Relaxed structures: Ba3SnTe4

In Ba3SnTe4, a fraction x of the Ba atoms was replaced by Sr. Every composition used one cell of 16 atoms with 6 of these sites, and the atoms and the lattice relaxed.

Ba3SnTe4 (Pmm2), relaxed in HSE06 (VASP):
{"group": "Pmm2", "cell": {"a": 4.843, "b": 13.785, "c": 4.997}, "sites": [["Ba", "1a", 0, 0, 0.9837], ["Ba", "2h", 0.5, 0.2551, 0.4804], ["Sn", "1b", 0, 0.5, 0.0075], ["Te", "1c", 0.5, 0, 0.4832], ["Te", "1d", 0.5, 0.5, 0.3811], ["Te", "2g", 0, 0.2591, 0.9824]]}

Ba2SrSnTe4 (Amm2), relaxed in PBEsol (VASP):
{"group": "Amm2", "cell": {"a": 13.461, "b": 9.478, "c": 9.644}, "sites": [["Ba", "4c", 0.2543, 0, 0.5119], ["Ba", "4d", 0, 0.2498, 0.761], ["Sn", "4e", 0.5, 0.25, 0.7465], ["Sr", "4c", 0.2547, 0, 0.013], ["Te", "2a", 0, 0, 0.0112], ["Te", "2a", 0, 0, 0.5111], ["Te", "2b", 0.5, 0, 0.04], ["Te", "2b", 0.5, 0, 0.5464], ["Te", "8f", 0.2591, 0.2499, 0.7614]]}

Ba2SrSnTe4 (Amm2), relaxed in r2SCAN (VASP):
{"group": "Amm2", "cell": {"a": 13.675, "b": 9.613, "c": 9.852}, "sites": [["Ba", "4c", 0.2546, 0, 0.5112], ["Ba", "4d", 0, 0.2498, 0.76], ["Sn", "4e", 0.5, 0.2496, 0.2435], ["Sr", "4c", 0.2551, 0, 0.0128], ["Te", "2a", 0, 0, 0.0103], ["Te", "2a", 0, 0, 0.51], ["Te", "2b", 0.5, 0, 0.0466], ["Te", "2b", 0.5, 0, 0.5535], ["Te", "8f", 0.259, 0.2497, 0.7609]]}

Ba3Sr3Sn2Te8 (Pm), relaxed in PBEsol (VASP):
{"group": "Pm", "cell": {"a": 6.713, "b": 13.393, "c": 6.714, "beta": 90.87}, "sites": [["Ba", "1a", 0.5107, 0, 0.4894], ["Ba", "2c", 0.5117, 0.2533, 0.9879], ["Sn", "1b", 0.4994, 0.5, 0.5016], ["Sn", "1b", 0.9979, 0.5, 0.0031], ["Sr", "1a", 0.0101, 0, 0.9893], ["Sr", "2c", 0.0128, 0.2533, 0.4869], ["Te", "1a", 0.0108, 0, 0.4892], ["Te", "1a", 0.5104, 0, 0.9891], ["Te", "1b", 0.038, 0.5, 0.4604], ["Te", "1b", 0.5469, 0.5, 0.9564], ["Te", "2c", 0.0112, 0.2539, 0.988], ["Te", "2c", 0.5117, 0.2594, 0.4884]]}

Ba3Sr3Sn2Te8 (Pm), relaxed in r2SCAN (VASP):
{"group": "Pm", "cell": {"a": 6.831, "b": 13.6, "c": 6.832, "beta": 91.29}, "sites": [["Ba", "1a", 0.51, 0, 0.4902], ["Ba", "2c", 0.5108, 0.2534, 0.9887], ["Sn", "1b", 0.4956, 0.5, 0.5047], ["Sn", "1b", 0.9954, 0.5, 0.0068], ["Sr", "1a", 0.0094, 0, 0.9898], ["Sr", "2c", 0.0124, 0.2533, 0.4871], ["Te", "1a", 0.01, 0, 0.4896], ["Te", "1a", 0.5097, 0, 0.99], ["Te", "1b", 0.0443, 0.5, 0.4533], ["Te", "1b", 0.5547, 0.5, 0.9499], ["Te", "2c", 0.0105, 0.253, 0.9884], ["Te", "2c", 0.5112, 0.2595, 0.4892]]}

BaSr5Sn2Te8 (Amm2), relaxed in PBEsol (VASP):
{"group": "Amm2", "cell": {"a": 13.213, "b": 9.303, "c": 9.383}, "sites": [["Ba", "2a", 0, 0, 0.5125], ["Sn", "2b", 0.5, 0, 0.4988], ["Sn", "2b", 0.5, 0, 0.997], ["Sr", "2a", 0, 0, 0.0122], ["Sr", "8f", 0.253, 0.25, 0.2644], ["Te", "4c", 0.2545, 0, 0.0137], ["Te", "4c", 0.2595, 0, 0.5137], ["Te", "4d", 0, 0.2499, 0.2624], ["Te", "4e", 0.5, 0.2491, 0.7807]]}

BaSr5Sn2Te8 (Amm2), relaxed in r2SCAN (VASP):
{"group": "Amm2", "cell": {"a": 13.412, "b": 9.43, "c": 9.578}, "sites": [["Ba", "2a", 0, 0, 0.5117], ["Sn", "2b", 0.5, 0, 0.4944], ["Sn", "2b", 0.5, 0, 0.9928], ["Sr", "2a", 0, 0, 0.0117], ["Sr", "8f", 0.2532, 0.25, 0.7639], ["Te", "4c", 0.2538, 0, 0.0131], ["Te", "4c", 0.2596, 0, 0.513], ["Te", "4d", 0, 0.25, 0.7618], ["Te", "4e", 0.5, 0.2487, 0.7883]]}

Sr3SnTe4 (Pmm2), relaxed in PBEsol (VASP):
{"group": "Pmm2", "cell": {"a": 4.618, "b": 13.135, "c": 4.647}, "sites": [["Sn", "1b", 0, 0.5, 0.0009], ["Sr", "1a", 0, 0, 0.9755], ["Sr", "2h", 0.5, 0.2518, 0.4709], ["Te", "1c", 0.5, 0, 0.4754], ["Te", "1d", 0.5, 0.5, 0.4433], ["Te", "2g", 0, 0.2548, 0.9721]]}

Sr3SnTe4 (Pmm2), relaxed in r2SCAN (VASP):
{"group": "Pmm2", "cell": {"a": 4.678, "b": 13.328, "c": 4.741}, "sites": [["Sn", "1b", 0, 0.5, 0.0102], ["Sr", "1a", 0, 0, 0.9765], ["Sr", "2h", 0.5, 0.2519, 0.472], ["Te", "1c", 0.5, 0, 0.4764], ["Te", "1d", 0.5, 0.5, 0.4274], ["Te", "2g", 0, 0.2543, 0.9733]]}
